Relaxed structures: Mg2LaZn2

The outermost plane of La on both faces of a (100) film of Mg2LaZn2 was replaced by Sc, Y or Ce. The film has 20 atoms in its cell. They relaxed, at the in-plane lattice that an earlier step gave it.

A (100) film of Mg2LaZn2, about 9 Å thick (on the ordered crystal's own axes), relaxed in PBEsol:
20
Lattice="11.9906 0 0 0 4.3141 0 0 0 19.4714" pbc="T T F"
Mg 2.997 0 6.518
Mg 8.994 0 6.518
Zn 1.236 2.157 6.666
Zn 10.755 2.157 6.666
La 5.995 2.157 6.792
La 0 0 8.637
Zn 4.757 0 8.647
Zn 7.233 0 8.647
Mg 3.055 2.157 8.707
Mg 8.935 2.157 8.707
Mg 2.94 0 10.764
Mg 9.05 0 10.764
Zn 1.238 2.157 10.824
La 5.995 2.157 10.834
Zn 10.753 2.157 10.824
La 0 0 12.679
Zn 4.759 0 12.806
Zn 7.231 0 12.806
Mg 2.998 2.157 12.953
Mg 8.992 2.157 12.953

A (100) film of Mg2LaZn2, about 9 Å thick (on the ordered crystal's own axes), relaxed in r2SCAN:
20
Lattice="11.9906 0 0 0 4.3141 0 0 0 19.4714" pbc="T T F"
Mg 2.991 0 6.469
Mg 8.999 0 6.469
Zn 1.242 2.157 6.593
Zn 10.749 2.157 6.593
La 5.995 2.157 6.667
La 0 0 8.604
Zn 4.752 0 8.596
Zn 7.239 0 8.596
Mg 3.035 2.157 8.687
Mg 8.956 2.157 8.687
Mg 2.961 0 10.785
Mg 9.03 0 10.785
Zn 1.243 2.157 10.875
La 5.995 2.157 10.867
Zn 10.747 2.157 10.875
La 0 0 12.804
Zn 4.754 0 12.878
Zn 7.237 0 12.878
Mg 3.004 2.157 13.002
Mg 8.987 2.157 13.002

A (100) film of Mg2LaZn2, about 9 Å thick (on the ordered crystal's own axes), with Sc for the outermost La, relaxed in PBEsol:
20
Lattice="11.9906 0 0 0 4.3141 0 0 0 19.4356" pbc="T T F"
Mg 3.124 0 6.519
Mg 8.867 0 6.519
Zn 1.259 2.157 6.631
Zn 10.732 2.157 6.631
Sc 5.995 2.157 7.328
La 0 0 8.581
Zn 4.77 0 8.678
Zn 7.22 0 8.678
Mg 3.088 2.157 8.681
Mg 8.902 2.157 8.681
Mg 2.907 0 10.755
Mg 9.084 0 10.755
Zn 1.225 2.157 10.758
Zn 10.765 2.157 10.758
La 5.995 2.157 10.855
Sc 0 0 12.108
Zn 4.737 0 12.805
Zn 7.254 0 12.805
Mg 2.872 2.157 12.917
Mg 9.119 2.157 12.917

A (100) film of Mg2LaZn2, about 9 Å thick (on the ordered crystal's own axes), with Sc for the outermost La, relaxed in r2SCAN:
20
Lattice="11.9906 0 0 0 4.3141 0 0 0 19.4356" pbc="T T F"
Mg 3.127 0 6.482
Mg 8.864 0 6.482
Zn 1.267 2.157 6.572
Zn 10.724 2.157 6.572
Sc 5.995 2.157 7.274
La 0 0 8.559
Zn 4.765 0 8.643
Zn 7.226 0 8.643
Mg 3.079 2.157 8.664
Mg 8.912 2.157 8.664
Mg 2.917 0 10.772
Mg 9.074 0 10.772
Zn 1.23 2.157 10.792
Zn 10.76 2.157 10.792
La 5.995 2.157 10.876
Sc 0 0 12.162
Zn 4.729 0 12.864
Zn 7.262 0 12.864
Mg 2.869 2.157 12.953
Mg 9.122 2.157 12.953

A (100) film of Mg2LaZn2, about 9 Å thick (on the ordered crystal's own axes), with Y for the outermost La, relaxed in PBEsol:
20
Lattice="11.9906 0 0 0 4.3141 0 0 0 19.4356" pbc="T T F"
Mg 3.071 0 6.501
Mg 8.919 0 6.501
Zn 1.247 2.157 6.638
Zn 10.744 2.157 6.638
Y 5.995 2.157 7.061
La 0 0 8.602
Zn 4.758 0 8.662
Zn 7.232 0 8.662
Mg 3.066 2.157 8.682
Mg 8.925 2.157 8.682
Mg 2.929 0 10.753
Mg 9.061 0 10.753
Zn 1.237 2.157 10.773
La 5.995 2.157 10.834
Zn 10.754 2.157 10.773
Y 0 0 12.375
Zn 4.749 0 12.798
Zn 7.242 0 12.798
Mg 2.924 2.157 12.935
Mg 9.067 2.157 12.935

A (100) film of Mg2LaZn2, about 9 Å thick (on the ordered crystal's own axes), with Y for the outermost La, relaxed in r2SCAN:
20
Lattice="11.9906 0 0 0 4.3141 0 0 0 19.4356" pbc="T T F"
Mg 3.069 0 6.452
Mg 8.922 0 6.452
Zn 1.253 2.157 6.57
Zn 10.738 2.157 6.57
Y 5.995 2.157 6.976
La 0 0 8.574
Zn 4.749 0 8.621
Zn 7.241 0 8.621
Mg 3.048 2.157 8.661
Mg 8.943 2.157 8.661
Mg 2.947 0 10.775
Mg 9.043 0 10.775
Zn 1.246 2.157 10.814
Zn 10.745 2.157 10.814
La 5.995 2.157 10.862
Y 0 0 12.46
Zn 4.742 0 12.865
Zn 7.248 0 12.865
Mg 2.926 2.157 12.984
Mg 9.064 2.157 12.984

A (100) film of Mg2LaZn2, about 9 Å thick (on the ordered crystal's own axes), with Ce for the outermost La, spin-polarized, relaxed in PBEsol:
20
Lattice="11.9906 0 0 0 4.3141 0 0 0 19.4356" pbc="T T F"
Mg 3.024 0 6.491
Mg 8.967 0 6.491
Zn 1.238 2.157 6.653
Zn 10.752 2.157 6.653
Ce 5.995 2.157 6.895
La 0 0 8.631
Zn 4.752 0 8.635
Zn 7.239 0 8.635
Mg 3.057 2.157 8.688
Mg 8.934 2.157 8.688
Mg 2.939 0 10.748
Mg 9.052 0 10.748
Zn 1.243 2.157 10.8
La 5.995 2.157 10.805
Zn 10.747 2.157 10.8
Ce 0 0 12.541
Zn 4.757 0 12.783
Zn 7.234 0 12.783
Mg 2.971 2.157 12.945
Mg 9.019 2.157 12.945
